Crystal record: Hf2Sn2S5Se2Te (P1)

This crystal was built from Sn4S5Se2Te (Cm; itself made from SnS2 by substitution) by replacing 50% of the Sn by Hf in an ordered pattern.

Method
PBE: plane-wave DFT, gave the structure
PET-MAD-S 1.6: machine-learned potential, relaxed for itself
r2SCAN: meta-GGA DFT, at the PBE geometry

Computing times, on virtual CPUs of a shared Intel Xeon (Granite Rapids) server
Method | k-points | One run
PBE | 5×5×5 | 5 min on 2 CPUs
r2SCAN | 5×5×5 | 3.7 min on 2 CPUs
PET-MAD-S 1.6 | n/a | under 1 s on 1 CPU
One run is the wall time to compute the 12-atom cell from scratch, at fixed geometry with those k-points, plus any analysis of its bands, orbitals and charges, which differs between methods.

The density of states is a broadened average over interpolated bands, and can be 20% or more from the value at the Fermi level itself. The formation energy's elemental references include the S8 molecule.

Structure
Triclinic, P1 (No. 1), with a = 7.509 Å, b = 7.537 Å, c = 7.594 Å, α = 60.6°, β = 62.0°, γ = 89.7°
S (0.847, 0.603, 0.797), (0.371, 0.623, 0.224), (0.380, 0.162, 0.211), (0.869, 0.116, 0.768), (0.849, 0.589, 0.295)
Se (0.372, 0.117, 0.776), (0.859, 0.104, 0.283)
Sn (0.148, 0.419, 0.164), (0.591, 0.352, 0.293)
Hf (0.660, 0.366, 0.754), (0.650, 0.876, 0.772)
Te (0.402, 0.674, 0.664)

Properties
Method | Formation energy (eV/atom) | Volume per atom (Å³) | Bulk modulus (GPa) | Density of states within 0.4 eV of E_F (states/eV per atom)
PBE | −0.818 | 26.37 | n/a | 0.17
PET-MAD-S 1.6 | −1.003 | 25.24 | 40 | n/a
r2SCAN | n/a | n/a | n/a | 0.12

It has no band gap in PBE.

Stability
At 0 K, PET-MAD-S 1.6 finds no imaginary vibration at the zone centre. Its PBE energy of mixing from Sn4S5Se2Te and Hf4S5Se2Te in the Cm structure is +38 meV/atom.